Tetragonal ZrVNi2Si4 from first principles

ZrVNi2Si4 was derived from TiNbNi2Si4 (P4mm) by replacing Ti by Zr, then replacing Nb by V.

Method
r2SCAN: meta-GGA DFT (VASP), gave the structure
HSE06: hybrid DFT (VASP), at the r2SCAN geometry
PBEsol: plane-wave DFT (Quantum ESPRESSO), relaxed for itself

Computing times, on virtual CPUs of a shared Intel Xeon server
Method | k-points | One run
r2SCAN (VASP) | 10×10×4 | not given
r2SCAN (GPAW) | 10×10×4 | 6.7 min on 8 CPUs
PBEsol (Quantum ESPRESSO) | 10×10×4 | not given
revTPSS (VASP) | 10×10×4 | not given
HSE06 (VASP) | 8×8×4 | not given
HSE12 (VASP) | 8×8×4 | not given
PBEsol+DMFT (w2dynamics) | 10×10×4 | not given
One run is the wall time to compute the 8-atom cell from scratch, at fixed geometry with those k-points, plus any analysis of its bands, orbitals and charges, which differs between methods. HSE06 (VASP) takes its exact exchange from every second k-point along each axis. HSE12 (VASP) takes its exact exchange from every second k-point along each axis. DMFT's k-points and times are for primitive cells, which can have fewer atoms, and one run covers its bands and all the iterations of its loop.

r2SCAN tends to overstate a metal's moments. HSE06 tends to make a metal's bands too wide and its moments too large, so a GGA is often nearer to measurement. The density of states is a broadened average over interpolated bands, and can be 20% or more from the value at the Fermi level itself. The spins were started parallel, and another order may lie lower.

Structure
data_ZrVNi2Si4
_symmetry_space_group_name_H-M 'P4mm'
_symmetry_Int_Tables_number 99
_cell_length_a 3.56
_cell_length_b 3.56
_cell_length_c 8.676
_cell_angle_alpha 90
_cell_angle_beta 90
_cell_angle_gamma 90
loop_
_atom_site_label
_atom_site_fract_x
_atom_site_fract_y
_atom_site_fract_z
Si1 0 0 0.5525
Si2 0.5 0.5 0.8833
Si3 0 0.5 0.262
Zr1 0 0 0.0123
Ni1 0 0.5 0.7215
V1 0.5 0.5 0.4747

Stability
At 0 K, the machine-learned potential PET-OMat-S finds no imaginary vibration in a supercell of 32 atoms.

Properties
Formation energy (eV/atom): r2SCAN gives −0.554, PBEsol gives −0.626
Spin moment per atom (μB): r2SCAN gives 0.17, HSE06 gives 0.18, PBEsol gives 0.04
Volume per atom (Å³): r2SCAN gives 13.74, PBEsol gives 13.49
Density of states at E_F (states/eV per atom): r2SCAN gives 0.40, HSE06 gives 0.24, PBEsol gives 0.75

It has no band gap in r2SCAN, and the states at the Fermi level are mainly Ni d and V d. It has none in HSE06 or HSE12 either. Dynamical mean-field theory (PBEsol+DMFT in w2dynamics; U = 8.5 eV and J = 0.93 eV on Ni d; U = 4.9 eV and J = 0.64 eV on V d) describes the paramagnet at 600 K. Such results depend on U and J. The paramagnet is a Fermi liquid. It has a mass enhancement of 1.2 and no large unscreened d moment.